Relaxed structures: LiAuCu

In LiAuCu, every Au atom was replaced by Pd, Ag or Pt. Each began in the structure of LiAuCu, and the atoms and the lattice relaxed within its symmetry.

LiAuCu (Imma), relaxed in LAK (VASP):
{"group": "Imma", "cell": {"a": 4.948, "b": 5.726, "c": 7.212}, "sites": [["Au", "4a", 0, 0, 0], ["Cu", "4c", 0.25, 0.25, 0.25], ["Li", "4e", 0, 0.25, 0.6216]]}

LiAuCu (Imma), relaxed in PBEsol (SIESTA):
{"group": "Imma", "cell": {"a": 4.825, "b": 5.454, "c": 7.162}, "sites": [["Au", "4a", 0, 0, 0], ["Cu", "4c", 0.25, 0.25, 0.25], ["Li", "4e", 0, 0.25, 0.6251]]}

LiPdCu (Imma), relaxed in LAK (VASP):
{"group": "Imma", "cell": {"a": 4.89, "b": 5.473, "c": 7.16}, "sites": [["Cu", "4c", 0.25, 0.25, 0.25], ["Li", "4e", 0, 0.25, 0.6286], ["Pd", "4a", 0, 0, 0]]}

LiPdCu (Imma), relaxed in PBEsol (SIESTA):
{"group": "Imma", "cell": {"a": 4.789, "b": 5.239, "c": 6.975}, "sites": [["Cu", "4c", 0.25, 0.25, 0.25], ["Li", "4e", 0, 0.25, 0.629], ["Pd", "4a", 0, 0, 0]]}

LiAgCu (Imma), relaxed in LAK (VASP):
{"group": "Imma", "cell": {"a": 5.021, "b": 5.672, "c": 7.407}, "sites": [["Ag", "4a", 0, 0, 0], ["Cu", "4c", 0.25, 0.25, 0.25], ["Li", "4e", 0, 0.25, 0.6172]]}

LiAgCu (Imma), relaxed in PBEsol (SIESTA):
{"group": "Imma", "cell": {"a": 4.851, "b": 5.436, "c": 7.185}, "sites": [["Ag", "4a", 0, 0, 0], ["Cu", "4c", 0.25, 0.25, 0.25], ["Li", "4e", 0, 0.25, 0.6219]]}

LiPtCu (Imma), relaxed in LAK (VASP):
{"group": "Imma", "cell": {"a": 4.876, "b": 5.372, "c": 7.146}, "sites": [["Cu", "4c", 0.25, 0.25, 0.25], ["Li", "4e", 0, 0.25, 0.6333], ["Pt", "4a", 0, 0, 0]]}

LiPtCu (Imma), relaxed in PBEsol (SIESTA):
{"group": "Imma", "cell": {"a": 4.8, "b": 5.234, "c": 6.997}, "sites": [["Cu", "4c", 0.25, 0.25, 0.25], ["Li", "4e", 0, 0.25, 0.6318], ["Pt", "4a", 0, 0, 0]]}

LiPdCu (Imma), held on the lattice of LiAuCu, relaxed in PBE (Quantum ESPRESSO):
{"group": "Imma", "cell": {"a": 4.919, "b": 5.511, "c": 7.257}, "sites": [["Cu", "4c", 0.25, 0.25, 0.25], ["Li", "4e", 0, 0.25, 0.6276], ["Pd", "4a", 0, 0, 0]]}

LiPdCu (Imma), held on the lattice of LiAuCu, relaxed in LAK (VASP):
{"group": "Imma", "cell": {"a": 4.947, "b": 5.726, "c": 7.211}, "sites": [["Cu", "4c", 0.25, 0.25, 0.25], ["Li", "4e", 0, 0.25, 0.6264], ["Pd", "4a", 0, 0, 0]]}

LiPdCu (Imma), held on the lattice of LiAuCu, relaxed in PBEsol (SIESTA):
{"group": "Imma", "cell": {"a": 4.825, "b": 5.453, "c": 7.163}, "sites": [["Cu", "4c", 0.25, 0.25, 0.25], ["Li", "4e", 0, 0.25, 0.6278], ["Pd", "4a", 0, 0, 0]]}
